Relaxed structures: Fe2BiSbO8

In Fe2BiSbO8, every Fe atom was replaced by Co or Ni. Each began in the structure of Fe2BiSbO8, and the atoms and the lattice relaxed within its symmetry.

Fe2BiSbO8 (Immm), spin-polarized, relaxed in PBEsol:
{"group": "Immm", "cell": {"a": 6.355, "b": 6.455, "c": 6.52}, "sites": [["Bi", "2b", 0, 0.5, 0.5], ["Fe", "4f", 0.2385, 0.5, 0], ["O", "4i", 0, 0, 0.3157], ["O", "4j", 0, 0.5, 0.1684], ["O", "8n", 0.2296, 0.2133, 0], ["Sb", "2a", 0, 0, 0]]}

Ni2BiSbO8 (Immm), held on the lattice of Fe2BiSbO8, spin-polarized, relaxed in PBEsol:
{"group": "Immm", "cell": {"a": 6.358, "b": 6.456, "c": 6.522}, "sites": [["Bi", "2a", 0, 0, 0], ["Ni", "4f", 0.2452, 0, 0.5], ["O", "4i", 0, 0, 0.3259], ["O", "4j", 0, 0.5, 0.1859], ["O", "8n", 0.2372, 0.2908, 0.5], ["Sb", "2b", 0, 0.5, 0.5]]}
